Computed properties of AgCuGa (I4mm)

This crystal was modelled from AgCuIn (Imm2; itself made from In by substitution) by replacing In by Ga.

Quantum ESPRESSO relaxed the cell in PBEsol, with GBRV 1.5 ultrasoft PBEsol pseudopotentials, cutoffs of 60 Ry for the orbitals and 480 Ry for the density, and Gaussian smearing of 0.1 eV. A copy was also relaxed with the machine-learned potential PET-OMAD-S and PBE (VASP).

Computing times, on virtual CPUs of a shared server
Method | k-points | One run
PBEsol (Quantum ESPRESSO) | 12×12×12 | 74 s on 4 CPUs
PBE (VASP) | 12×12×12 | not given
MS2 (GPAW) | 12×12×12 | not given
PET-OMAD-S | n/a | under 1 s on 1 CPU
One run is the wall time to compute the 3-atom cell from scratch, at fixed geometry with those k-points, plus any analysis of its bands, orbitals and charges, which differs between methods.

A machine-learned potential finds that this structure, once disturbed, distorts and gains at least 8 meV per atom. The density of states is a broadened average over interpolated bands, and can be 20% or more from the value at the Fermi level itself. The Fermi velocity is from interpolated bands, which at times puts it 10 to 20% too low.

The crystal is tetragonal (I4mm). Its primitive cell in POSCAR format:
AgCuGa
1.0
0 2.2277 -2.2277
0 2.2277 2.2277
4.3456 -2.2277 0
Cu Ag Ga
1 1 1
Direct
0.6782 0.6782 0.3563
0.0021 0.0021 0.0042
0.3197 0.3197 0.6395

At 0 K, PET-OMAD-S finds almost no stiffness against one strain.

Property | Method and value
Formation energy (eV/atom) | PBEsol gives −0.027, PET-OMAD-S gives −0.025, PBE gives −0.004
Volume per atom (Å³) | PBEsol gives 14.38, PET-OMAD-S gives 14.36, PBE gives 15.36
Density of states at E_F (states/eV per atom) | PBEsol gives 0.24, PBE gives 0.25
Mean Fermi velocity (10⁵ m/s) | PBEsol gives 11.3, PBE gives 11.0

It has no band gap in PBEsol.